Relaxed structures: Ga2Al4P5As

In Ga2Al4P5As, every P atom was replaced by N or Sb. Each began in the structure of Ga2Al4P5As, and the atoms and the lattice relaxed within its symmetry.

Ga2Al4N5As (Cm), relaxed in PBEsol (VASP):
{"group": "Cm", "cell": {"a": 10.849, "b": 3.242, "c": 9.192, "beta": 114.6}, "sites": [["Al", "2a", 0.0052, 0, 0.9949], ["Al", "2a", 0.1688, 0.5, 0.8359], ["Al", "2a", 0.3531, 0, 0.7106], ["Al", "2a", 0.4649, 0.5, 0.5113], ["As", "2a", 0.1629, 0, 0.4657], ["Ga", "2a", 0.1646, 0.5, 0.2878], ["Ga", "2a", 0.3414, 0, 0.1572], ["N", "2a", 0.1665, 0, 0.9529], ["N", "2a", 0.3381, 0.5, 0.811], ["N", "2a", 0.3405, 0.5, 0.2818], ["N", "2a", 0.496, 0, 0.6431], ["N", "2a", 0.4979, 0, 0.0978]]}

Ga2Al4Sb5As (Cm), relaxed in PBEsol (VASP):
{"group": "Cm", "cell": {"a": 14.234, "b": 4.3, "c": 12.141, "beta": 115.21}, "sites": [["Al", "2a", 0.0116, 0, 0.4979], ["Al", "2a", 0.1655, 0.5, 0.8322], ["Al", "2a", 0.3255, 0, 0.6527], ["Al", "2a", 0.4983, 0.5, 0.0017], ["As", "2a", 0.1677, 0, 0.4563], ["Ga", "2a", 0.1682, 0.5, 0.3447], ["Ga", "2a", 0.3307, 0, 0.1701], ["Sb", "2a", 0, 0.5, 0.6197], ["Sb", "2a", 0.0003, 0.5, 0.1323], ["Sb", "2a", 0.1666, 0, 0.9599], ["Sb", "2a", 0.3317, 0.5, 0.7856], ["Sb", "2a", 0.3338, 0.5, 0.2969]]}
